Computed properties of Au3AgBi2 (I4/mmm)

Au3AgBi2 was derived from Au3SnSb2 (I4/mmm) by replacing Sb by Bi, then replacing Sn by Ag.

The geometry is from r2SCAN (our DFT code, 500 eV cutoff) under symmetry constraints. Values from the hybrid HSE06 (our DFT code), PBEsol (our DFT code) and r2SCAN+SOC (our DFT code) follow a separate relaxation.

Computing times, on virtual CPUs of a shared AMD EPYC server
Method | k-points | One run
r2SCAN (our DFT code) | 8×8×8 | 57 s on 1 CPU
PBEsol (our DFT code) | 8×8×8 | 32 s on 1 CPU
r2SCAN+SOC (our DFT code) | 8×8×8 | 70 s on 2 CPUs
OFR2 (VASP) | 8×8×8 | not given
HSE06 (our DFT code) | 7×7×7 | 58 s on 8 CPUs
HSE12s (our DFT code) | 7×7×7 | 50 s on 8 CPUs
One run is the wall time to compute the 6-atom cell from scratch, at fixed geometry with those k-points, plus any analysis of its bands, orbitals and charges, which differs between methods.

A machine-learned potential finds that this structure, once disturbed, distorts and gains at least 126 meV per atom. HSE06 tends to make a metal's bands too wide and its moments too large, so a GGA is often nearer to measurement. The density of states is a broadened average over interpolated bands, and can be 20% or more from the value at the Fermi level itself.

The crystal is tetragonal (I4/mmm). Its primitive cell in fractional coordinates:
a, b, c = 4.099, 4.099, 9.05 Å; α, β, γ = 103.09°, 76.91°, 90°
Ag 0.5 0.5 0
Bi 0.8376 0.1624 0.3248
Bi 0.1624 0.8376 0.6752
Au 0 0 0
Au 0.6635 0.3365 0.6729
Au 0.3365 0.6635 0.3271

At 0 K, r2SCAN finds no imaginary vibration at the zone centre, though PBEsol finds almost no stiffness against one strain. In r2SCAN it is unstable against its elements.

Property | Method and value
Formation energy (eV/atom) | r2SCAN gives 0.102, HSE06 gives 0.121, PBEsol gives 0.129, r2SCAN+SOC gives 0.151
Volume per atom (Å³) | r2SCAN gives 24.00, HSE06 gives 24.14, PBEsol gives 23.24, r2SCAN+SOC gives 23.97
Density of states at E_F (states/eV per atom) | r2SCAN gives 0.41, HSE06 gives 0.33, PBEsol gives 0.42, r2SCAN+SOC gives 0.43
Highest phonon at Γ (cm⁻¹) | r2SCAN gives 127, PBEsol gives 141

It has no band gap in r2SCAN. It has none in HSE06 or HSE12s either.